Relaxed structures: Y4Bi3Sb

Shear strain was applied to Y4Bi3Sb between [110] and [001]. The strain is the decrease of the right angle between them, in hundredths of a radian. Only the atoms relaxed in the strained cells.

Y4Bi3Sb (Pm-3m), relaxed in LDA (VASP):
{"group": "Pm-3m", "cell": {"a": 6.158}, "sites": [["Bi", "3c", 0, 0.5, 0.5], ["Sb", "1a", 0, 0, 0], ["Y", "1b", 0.5, 0.5, 0.5], ["Y", "3d", 0, 0, 0.5]]}

Y4Bi3Sb (Pm-3m), relaxed in optB88-vdW (SIESTA):
{"group": "Pm-3m", "cell": {"a": 6.279}, "sites": [["Bi", "3c", 0, 0.5, 0.5], ["Sb", "1a", 0, 0, 0], ["Y", "1b", 0.5, 0.5, 0.5], ["Y", "3d", 0, 0, 0.5]]}

Y4Bi3Sb (Pm-3m), +1.5% shear strain between [110] and [001], relaxed in PBE (our DFT code):
{"group": "C2/m", "cell": {"a": 8.903, "b": 8.902, "c": 6.295, "beta": 90.86}, "sites": [["Bi", "2b", 0, 0.5, 0], ["Bi", "4f", 0.25, 0.25, 0.5], ["Sb", "2a", 0, 0, 0], ["Y", "2c", 0, 0, 0.5], ["Y", "2d", 0, 0.5, 0.5], ["Y", "4e", 0.25, 0.25, 0]]}

Y4Bi3Sb (Pm-3m), +1.5% shear strain between [110] and [001], relaxed in LDA (VASP):
{"group": "C2/m", "cell": {"a": 8.71, "b": 8.709, "c": 6.159, "beta": 90.86}, "sites": [["Bi", "2b", 0, 0.5, 0], ["Bi", "4f", 0.25, 0.25, 0.5], ["Sb", "2a", 0, 0, 0], ["Y", "2c", 0, 0, 0.5], ["Y", "2d", 0, 0.5, 0.5], ["Y", "4e", 0.25, 0.25, 0]]}

Y4Bi3Sb (Pm-3m), +1.5% shear strain between [110] and [001], relaxed in r2SCAN (our DFT code):
{"group": "C2/m", "cell": {"a": 8.9, "b": 8.9, "c": 6.293, "beta": 90.86}, "sites": [["Bi", "2b", 0, 0.5, 0], ["Bi", "4f", 0.25, 0.25, 0.5], ["Sb", "2a", 0, 0, 0], ["Y", "2c", 0, 0, 0.5], ["Y", "2d", 0, 0.5, 0.5], ["Y", "4e", 0.25, 0.25, 0]]}

Y4Bi3Sb (Pm-3m), +3% shear strain between [110] and [001], relaxed in PBE (our DFT code):
{"group": "C2/m", "cell": {"a": 8.903, "b": 8.902, "c": 6.296, "beta": 91.72}, "sites": [["Bi", "2b", 0, 0.5, 0], ["Bi", "4f", 0.25, 0.25, 0.5], ["Sb", "2a", 0, 0, 0], ["Y", "2c", 0, 0, 0.5], ["Y", "2d", 0, 0.5, 0.5], ["Y", "4e", 0.25, 0.25, 0]]}

Y4Bi3Sb (Pm-3m), +3% shear strain between [110] and [001], relaxed in LDA (VASP):
{"group": "C2/m", "cell": {"a": 8.71, "b": 8.709, "c": 6.159, "beta": 91.72}, "sites": [["Bi", "2b", 0, 0.5, 0], ["Bi", "4f", 0.25, 0.25, 0.5], ["Sb", "2a", 0, 0, 0], ["Y", "2c", 0, 0, 0.5], ["Y", "2d", 0, 0.5, 0.5], ["Y", "4e", 0.25, 0.25, 0]]}

Y4Bi3Sb (Pm-3m), +3% shear strain between [110] and [001], relaxed in r2SCAN (our DFT code):
{"group": "C2/m", "cell": {"a": 8.901, "b": 8.9, "c": 6.294, "beta": 91.72}, "sites": [["Bi", "2b", 0, 0.5, 0], ["Bi", "4f", 0.25, 0.25, 0.5], ["Sb", "2a", 0, 0, 0], ["Y", "2c", 0, 0, 0.5], ["Y", "2d", 0, 0.5, 0.5], ["Y", "4e", 0.25, 0.25, 0]]}

Y4Bi3Sb (Pm-3m), +4.5% shear strain between [110] and [001], relaxed in PBE (our DFT code):
{"group": "C2/m", "cell": {"a": 8.905, "b": 8.902, "c": 6.296, "beta": 92.58}, "sites": [["Bi", "2b", 0, 0.5, 0], ["Bi", "4f", 0.25, 0.25, 0.5], ["Sb", "2a", 0, 0, 0], ["Y", "2c", 0, 0, 0.5], ["Y", "2d", 0, 0.5, 0.5], ["Y", "4e", 0.25, 0.25, 0]]}

Y4Bi3Sb (Pm-3m), +4.5% shear strain between [110] and [001], relaxed in LDA (VASP):
{"group": "C2/m", "cell": {"a": 8.712, "b": 8.709, "c": 6.16, "beta": 92.58}, "sites": [["Bi", "2b", 0, 0.5, 0], ["Bi", "4f", 0.25, 0.25, 0.5], ["Sb", "2a", 0, 0, 0], ["Y", "2c", 0, 0, 0.5], ["Y", "2d", 0, 0.5, 0.5], ["Y", "4e", 0.25, 0.25, 0]]}

Y4Bi3Sb (Pm-3m), +4.5% shear strain between [110] and [001], relaxed in r2SCAN (our DFT code):
{"group": "C2/m", "cell": {"a": 8.902, "b": 8.9, "c": 6.295, "beta": 92.58}, "sites": [["Bi", "2b", 0, 0.5, 0], ["Bi", "4f", 0.25, 0.25, 0.5], ["Sb", "2a", 0, 0, 0], ["Y", "2c", 0, 0, 0.5], ["Y", "2d", 0, 0.5, 0.5], ["Y", "4e", 0.25, 0.25, 0]]}

Y4Bi3Sb (Pm-3m), +4.5% shear strain between [110] and [001], relaxed in optB88-vdW (SIESTA):
{"group": "C2/m", "cell": {"a": 8.882, "b": 8.88, "c": 6.281, "beta": 92.58}, "sites": [["Bi", "2b", 0, 0.5, 0], ["Bi", "4f", 0.25, 0.25, 0.5], ["Sb", "2a", 0, 0, 0], ["Y", "2c", 0, 0, 0.5], ["Y", "2d", 0, 0.5, 0.5], ["Y", "4e", 0.25, 0.25, 0]]}
